Hf2TiRu6Fe3C3 (C2/m)

This crystal was modelled from HfRu2FeC (P4/mmm) by replacing 33.3% of the Hf by Ti in an ordered pattern.

The geometry is from r2SCAN (VASP, 520 eV cutoff) under symmetry constraints. Single-point runs followed with vdW-DF2 (VASP). Values from PBEsol (VASP) and the machine-learned potential PET-OMat-S follow a separate relaxation.

Computing times, on virtual CPUs of a shared Intel Xeon server
Method | k-points | One run
r2SCAN (VASP) | 6×6×4 | not given
r2SCAN (GPAW) | 6×6×4 | 5.9 min on 8 CPUs
PBEsol (VASP) | 6×6×4 | not given
vdW-DF2 (VASP) | 6×6×4 | not given
PET-OMat-S | n/a | under 1 s on 1 CPU
One run is the wall time to compute the 15-atom cell from scratch, at fixed geometry with those k-points, plus any analysis of its bands, orbitals and charges, which differs between methods.

The properties listed below are for a state with no moment on Fe. The formation energy's elemental references include diamond-cubic C. vdW-DF2 is the second nonlocal van der Waals functional, made for molecules. The density of states is a broadened average over interpolated bands, and can be 20% or more from the value at the Fermi level itself.

Property | r2SCAN | PBEsol | PET-OMat-S | vdW-DF2
Formation energy (eV/atom) | −0.234 | −0.336 | −0.303 | n/a
Volume per atom (Å³) | 12.41 | 12.21 | 12.58 | n/a
Bulk modulus (GPa) | n/a | n/a | 238 | n/a
Density of states within 0.4 eV of E_F (states/eV per atom) | 0.42 | 0.50 | n/a | 0.49

It has no band gap in r2SCAN, and the states at the Fermi level are mainly Fe d and Ru d.

At 0 K, PET-OMat-S finds no imaginary vibration at the zone centre.

The crystal is monoclinic (C2/m). Its primitive cell in fractional coordinates:
a, b, c = 5.551, 5.551, 6.86 Å; α, β, γ = 92.67°, 92.67°, 61.87°
C 0.3333 0.3333 0.8339
C 0.6667 0.6667 0.1661
C 0 0 0.5
Fe 0.1659 0.1659 0.6691
Fe 0.5 0.5 0
Fe 0.8341 0.8341 0.3309
Ru 0 0.5 0
Ru 0.3289 0.8347 0.3284
Ru 0.6711 0.1653 0.6716
Ru 0.5 0 0
Ru 0.8347 0.3289 0.3284
Ru 0.1653 0.6711 0.6716
Ti 0 0 0
Hf 0.3332 0.3332 0.3351
Hf 0.6668 0.6668 0.6649